Relaxed structures: Fe2W

The amount of Mn in Fe2W was varied, by putting it in place of one Fe atom (site 1 of 2) in cells of 36 and 12 atoms. In each cell the atoms and the lattice relaxed.

Fe2W (P63/mmc), spin-polarized, relaxed in PBEsol (VASP) (doubtful):
{"group": "P6_3/mmc", "cell": {"a": 4.618, "c": 7.648}, "sites": [["Fe", "2a", 0, 0, 0], ["Fe", "6h", 0.1705, 0.3411, 0.25], ["W", "4f", "1/3", "2/3", 0.5687]]}

Mn substituting for Fe (site 1 of 2) in Fe2W (P63/mmc), 4.17% Mn, spin-polarized, relaxed in PBEsol (VASP) (doubtful):
{"group": "P-31m", "cell": {"a": 8.009, "c": 7.637}, "sites": [["Fe", "1b", 0, 0, 0.5], ["Fe", "2c", "1/3", "2/3", 0], ["Fe", "2d", "1/3", "2/3", 0.5], ["Fe", "6k", 0, 0.1711, 0.7506], ["Fe", "12l", 0.1628, 0.496, 0.7499], ["Mn", "1a", 0, 0, 0], ["W", "6k", 0, 0.3333, 0.4314], ["W", "6k", 0, 0.3349, 0.0685]]}

Mn substituting for Fe (site 1 of 2) in Fe2W (P63/mmc), 12.5% Mn, spin-polarized, relaxed in PBEsol (VASP) (doubtful):
{"group": "P-3m1", "cell": {"a": 4.635, "c": 7.617}, "sites": [["Fe", "1b", 0, 0, 0.5], ["Fe", "6i", 0.1713, 0.3426, 0.2497], ["Mn", "1a", 0, 0, 0], ["W", "2d", "1/3", "2/3", 0.5688], ["W", "2d", "1/3", "2/3", 0.9312]]}

Mn substituting for Fe (site 1 of 2) in Fe2W (P63/mmc), 12.5% Mn, spin-polarized, relaxed in PBE (GPAW) (doubtful):
{"group": "P-3m1", "cell": {"a": 4.698, "c": 7.753}, "sites": [["Fe", "1b", 0, 0, 0.5], ["Fe", "6i", 0.1713, 0.3425, 0.2496], ["Mn", "1a", 0, 0, 0], ["W", "2d", "1/3", "2/3", 0.5697], ["W", "2d", "1/3", "2/3", 0.9311]]}
